Relaxed structures: MnAlGe

One point defect at a time was put into MnAlGe: Mn vacancy; Al-on-Ge antisite. The perfect cell has 24 atoms. Its lattice was held, and the atoms relaxed.

A neutral Mn vacancy in MnAlGe (P4/nmm), 24-atom cell, spin-polarized, relaxed in r2SCAN (VASP):
{"group": "I-4m2", "cell": {"a": 7.719, "c": 11.95}, "sites": [["Al", "8i", 0, 0.2457, 0.4028], ["Al", "8i", 0, 0.2593, 0.8965], ["Ge", "8i", 0, 0.2499, 0.1081], ["Ge", "8i", 0, 0.2556, 0.6143], ["Mn", "2c", 0, 0.5, 0.25], ["Mn", "4e", 0, 0, 0.248], ["Mn", "8h", 0.246, 0.254, 0.25]]}

A neutral Mn vacancy in MnAlGe (P4/nmm), 24-atom cell, spin-polarized, relaxed in PBEsol (VASP):
{"group": "I-4m2", "cell": {"a": 7.695, "c": 11.658}, "sites": [["Al", "8i", 0, 0.2406, 0.14], ["Al", "8i", 0, 0.2566, 0.6535], ["Ge", "8i", 0, 0.2443, 0.8719], ["Ge", "8i", 0, 0.2513, 0.3583], ["Mn", "2b", 0, 0, 0.5], ["Mn", "4f", 0, 0.5, 0.0024], ["Mn", "8g", 0.2406, 0.2406, 0.5]]}

A neutral Al-on-Ge antisite in MnAlGe (P4/nmm), 24-atom cell, spin-polarized, relaxed in r2SCAN (VASP):
{"group": "I4mm", "cell": {"a": 7.719, "c": 11.95}, "sites": [["Al", "2a", 0, 0, 0.1501], ["Al", "2a", 0, 0, 0.3638], ["Al", "2a", 0, 0, 0.6464], ["Al", "4b", 0, 0.5, 0.1498], ["Al", "8c", 0.2475, 0.2475, 0.3508], ["Ge", "2a", 0, 0, 0.8573], ["Ge", "4b", 0, 0.5, 0.3593], ["Ge", "8c", 0.2493, 0.2493, 0.1406], ["Mn", "8d", 0, 0.2494, 0.9991], ["Mn", "8d", 0, 0.2528, 0.5005]]}

A neutral Al-on-Ge antisite in MnAlGe (P4/nmm), 24-atom cell, spin-polarized, relaxed in PBEsol (VASP):
{"group": "I4mm", "cell": {"a": 7.695, "c": 11.658}, "sites": [["Al", "2a", 0, 0, 0.1479], ["Al", "2a", 0, 0, 0.3683], ["Al", "2a", 0, 0, 0.6428], ["Al", "4b", 0, 0.5, 0.1482], ["Al", "8c", 0.2472, 0.2472, 0.3529], ["Ge", "2a", 0, 0, 0.8595], ["Ge", "4b", 0, 0.5, 0.3623], ["Ge", "8c", 0.249, 0.249, 0.1373], ["Mn", "8d", 0, 0.249, 0.9987], ["Mn", "8d", 0, 0.255, 0.5012]]}
